Relaxed structures: VO2

In VO2, one O atom in 16 was replaced by C, Si or Br. All runs used one cell of 24 atoms, in which the atoms and the lattice relaxed.

C substituting for O in VO2 (P42/mnm), 1 in 16, spin-polarized, relaxed in r2SCAN:
{"group": "Imm2", "cell": {"a": 6.398, "b": 11.358, "c": 6.582}, "sites": [["C", "2a", 0, 0, 0.2993], ["O", "2a", 0, 0, 0.6924], ["O", "2b", 0, 0.5, 0.3061], ["O", "2b", 0, 0.5, 0.7093], ["O", "4d", 0, 0.2474, 0.3144], ["O", "4d", 0, 0.2553, 0.7123], ["O", "8e", 0.1978, 0.376, 0.0086], ["O", "8e", 0.199, 0.1238, 0.998], ["V", "2a", 0, 0, 0.9666], ["V", "2b", 0, 0.5, 0.026], ["V", "4d", 0, 0.1225, 0.4731], ["V", "4d", 0, 0.2491, 0.9754], ["V", "4d", 0, 0.3814, 0.5118]]}

C substituting for O in VO2 (P42/mnm), 1 in 16, spin-polarized, relaxed in PBEsol:
{"group": "Imm2", "cell": {"a": 6.427, "b": 11.212, "c": 6.473}, "sites": [["C", "2a", 0, 0, 0.7015], ["O", "2a", 0, 0, 0.3075], ["O", "2b", 0, 0.5, 0.294], ["O", "2b", 0, 0.5, 0.6983], ["O", "4d", 0, 0.2493, 0.6925], ["O", "4d", 0, 0.2569, 0.2922], ["O", "8e", 0.199, 0.3748, 0.993], ["O", "8e", 0.1995, 0.1249, 0.0032], ["V", "2a", 0, 0, 0.0116], ["V", "2b", 0, 0.5, 0.9922], ["V", "4d", 0, 0.1205, 0.5123], ["V", "4d", 0, 0.2504, 0.0118], ["V", "4d", 0, 0.3766, 0.4963]]}

Si substituting for O in VO2 (P42/mnm), 1 in 16, spin-polarized, relaxed in r2SCAN:
24
Lattice="-4.5956 4.6998 0.0023 -4.5675 -4.6817 0.0105 4.5735 -0.0139 5.714" pbc="T T T"
O -1.443 -1.45 0.029
O -6.032 -1.28 0.017
O -3.256 1.545 0.029
V -0.37 -0.014 0.082
V -4.347 0.104 0.077
O -5.752 0.823 1.284
O -3.545 4.053 1.28
O -3.608 -0.875 1.445
O -1.067 0.982 1.443
V -2.363 -2.282 1.532
V -2.332 2.39 1.538
O -1.298 -1.462 2.83
O -3.388 1.574 2.835
O -3.37 -3.182 2.93
V -0.08 0.015 2.856
V -4.607 0.099 2.859
O -1.311 3.298 2.921
V -2.315 -2.381 4.217
V -2.367 2.509 4.21
O 0.918 -0.841 4.343
O -0.977 -3.749 4.36
O -3.493 -0.629 4.449
O -1.207 0.803 4.438
Si -2.374 0.15 5.622

Si substituting for O in VO2 (P42/mnm), 1 in 16, spin-polarized, relaxed in PBEsol:
24
Lattice="-4.5766 4.6969 0.0029 -4.5466 -4.6768 0.0102 4.5533 -0.0144 5.6481" pbc="T T T"
O -1.447 -1.463 0.024
O -5.991 -1.276 0.022
O -3.238 1.569 0.021
V -0.361 -0.023 0.068
V -4.323 0.122 0.062
O -5.733 0.825 1.286
O -3.52 4.037 1.288
O -3.597 -0.866 1.429
O -1.062 0.977 1.426
V -2.363 -2.27 1.515
V -2.309 2.384 1.535
O -1.29 -1.449 2.805
V -0.06 0.024 2.824
V -4.604 0.085 2.823
O -3.385 1.561 2.817
O -3.362 -3.173 2.874
O -1.307 3.29 2.88
V -2.285 -2.365 4.165
V -2.374 2.481 4.175
O -0.997 -3.748 4.291
O 0.925 -0.84 4.278
O -3.489 -0.632 4.39
O -1.184 0.808 4.378
Si -2.366 0.161 5.592

Br substituting for O in VO2 (P42/mnm), 1 in 16, spin-polarized, relaxed in r2SCAN:
{"group": "Imm2", "cell": {"a": 6.262, "b": 11.528, "c": 7.28}, "sites": [["Br", "2a", 0, 0, 0.2815], ["O", "2a", 0, 0, 0.685], ["O", "2b", 0, 0.5, 0.3167], ["O", "2b", 0, 0.5, 0.6932], ["O", "4d", 0, 0.252, 0.3117], ["O", "4d", 0, 0.256, 0.6766], ["O", "8e", 0.1897, 0.3736, 0.0081], ["O", "8e", 0.1926, 0.1279, 0.99], ["V", "2a", 0, 0, 0.9318], ["V", "2b", 0, 0.5, 0.9406], ["V", "4d", 0, 0.143, 0.5345], ["V", "4d", 0, 0.2506, 0.0691], ["V", "4d", 0, 0.3854, 0.4875]]}
